Relaxed structures: Cu2ZnSnSe4

In Cu2ZnSnSe4, one Cu atom in 10 (site 1 of 2) was replaced by Nb or Ir. All runs used one cell of 40 atoms, in which the atoms and the lattice relaxed.

Nb substituting for Cu (site 1 of 2) in Cu2ZnSnSe4 (I-4), 1 in 10, spin-polarized, relaxed in r2SCAN:
{"group": "I-4", "cell": {"a": 12.826, "c": 11.534}, "sites": [["Cu", "2d", 0, 0.5, 0.75], ["Cu", "8g", 0.0973, 0.7991, 0.2531], ["Cu", "8g", 0.099, 0.3016, 0.4998], ["Nb", "2a", 0, 0, 0], ["Se", "8g", 0.0408, 0.1562, 0.3829], ["Se", "8g", 0.0456, 0.6354, 0.6147], ["Se", "8g", 0.0556, 0.6574, 0.1225], ["Se", "8g", 0.0639, 0.1498, 0.8819], ["Se", "8g", 0.2405, 0.2422, 0.6222], ["Sn", "2c", 0, 0.5, 0.25], ["Sn", "8g", 0.101, 0.796, 0.7421], ["Zn", "2b", 0, 0, 0.5], ["Zn", "8g", 0.1039, 0.3049, 0.0119]]}

Nb substituting for Cu (site 1 of 2) in Cu2ZnSnSe4 (I-4), 1 in 10, spin-polarized, relaxed in PBEsol:
{"group": "I-4", "cell": {"a": 12.721, "c": 11.48}, "sites": [["Cu", "2d", 0, 0.5, 0.75], ["Cu", "8g", 0.097, 0.7986, 0.2532], ["Cu", "8g", 0.0986, 0.3021, 0.5002], ["Nb", "2a", 0, 0, 0], ["Se", "8g", 0.0394, 0.1576, 0.3842], ["Se", "8g", 0.0453, 0.6333, 0.6135], ["Se", "8g", 0.0571, 0.6589, 0.1217], ["Se", "8g", 0.0661, 0.1476, 0.8828], ["Se", "8g", 0.2388, 0.2417, 0.6221], ["Sn", "2c", 0, 0.5, 0.25], ["Sn", "8g", 0.1001, 0.7963, 0.7414], ["Zn", "2b", 0, 0, 0.5], ["Zn", "8g", 0.1043, 0.3044, 0.0131]]}

Nb substituting for Cu (site 1 of 2) in Cu2ZnSnSe4 (I-4), 1 in 10, spin-polarized, relaxed in r2SCAN+D3(BJ)-ATM:
{"group": "I-4", "cell": {"a": 12.773, "c": 11.482}, "sites": [["Cu", "2d", 0, 0.5, 0.75], ["Cu", "8g", 0.0973, 0.7994, 0.253], ["Cu", "8g", 0.0991, 0.3017, 0.4997], ["Nb", "2a", 0, 0, 0], ["Se", "8g", 0.0409, 0.1561, 0.3829], ["Se", "8g", 0.0455, 0.6352, 0.6144], ["Se", "8g", 0.0557, 0.6578, 0.1226], ["Se", "8g", 0.0639, 0.1502, 0.8817], ["Se", "8g", 0.2404, 0.2422, 0.6222], ["Sn", "2c", 0, 0.5, 0.25], ["Sn", "8g", 0.1009, 0.7957, 0.742], ["Zn", "2b", 0, 0, 0.5], ["Zn", "8g", 0.1038, 0.3047, 0.0119]]}

Ir substituting for Cu (site 1 of 2) in Cu2ZnSnSe4 (I-4), 1 in 10, relaxed in r2SCAN:
{"group": "I-4", "cell": {"a": 12.872, "c": 11.198}, "sites": [["Cu", "2d", 0, 0.5, 0.75], ["Cu", "8g", 0.0971, 0.8042, 0.2438], ["Cu", "8g", 0.1019, 0.296, 0.4964], ["Ir", "2a", 0, 0, 0], ["Se", "8g", 0.0395, 0.6448, 0.6203], ["Se", "8g", 0.0444, 0.1517, 0.375], ["Se", "8g", 0.0554, 0.6555, 0.1196], ["Se", "8g", 0.0638, 0.1506, 0.896], ["Se", "8g", 0.239, 0.758, 0.3762], ["Sn", "2c", 0, 0.5, 0.25], ["Sn", "8g", 0.0961, 0.7982, 0.7573], ["Zn", "2b", 0, 0, 0.5], ["Zn", "8g", 0.1046, 0.3113, 0.0063]]}

Ir substituting for Cu (site 1 of 2) in Cu2ZnSnSe4 (I-4), 1 in 10, relaxed in PBEsol:
{"group": "I-4", "cell": {"a": 12.746, "c": 11.231}, "sites": [["Cu", "2d", 0, 0.5, 0.75], ["Cu", "8g", 0.097, 0.8024, 0.2479], ["Cu", "8g", 0.1017, 0.2979, 0.4968], ["Ir", "2a", 0, 0, 0], ["Se", "8g", 0.04, 0.6402, 0.6166], ["Se", "8g", 0.0437, 0.1535, 0.3777], ["Se", "8g", 0.0565, 0.6585, 0.1197], ["Se", "8g", 0.0644, 0.1466, 0.8907], ["Se", "8g", 0.2393, 0.7591, 0.3776], ["Sn", "2c", 0, 0.5, 0.25], ["Sn", "8g", 0.0962, 0.7962, 0.753], ["Zn", "2b", 0, 0, 0.5], ["Zn", "8g", 0.1033, 0.3069, 0.0059]]}

Ir substituting for Cu (site 1 of 2) in Cu2ZnSnSe4 (I-4), 1 in 10, relaxed in r2SCAN+D3(BJ)-ATM:
{"group": "I-4", "cell": {"a": 12.822, "c": 11.132}, "sites": [["Cu", "2d", 0, 0.5, 0.75], ["Cu", "8g", 0.0972, 0.8045, 0.2433], ["Cu", "8g", 0.1022, 0.2955, 0.496], ["Ir", "2a", 0, 0, 0], ["Se", "8g", 0.0388, 0.6452, 0.6206], ["Se", "8g", 0.0442, 0.1515, 0.3747], ["Se", "8g", 0.0556, 0.6556, 0.1194], ["Se", "8g", 0.0642, 0.1514, 0.8968], ["Se", "8g", 0.2386, 0.7581, 0.3761], ["Sn", "2c", 0, 0.5, 0.25], ["Sn", "8g", 0.096, 0.7984, 0.758], ["Zn", "2b", 0, 0, 0.5], ["Zn", "8g", 0.1048, 0.3125, 0.0064]]}
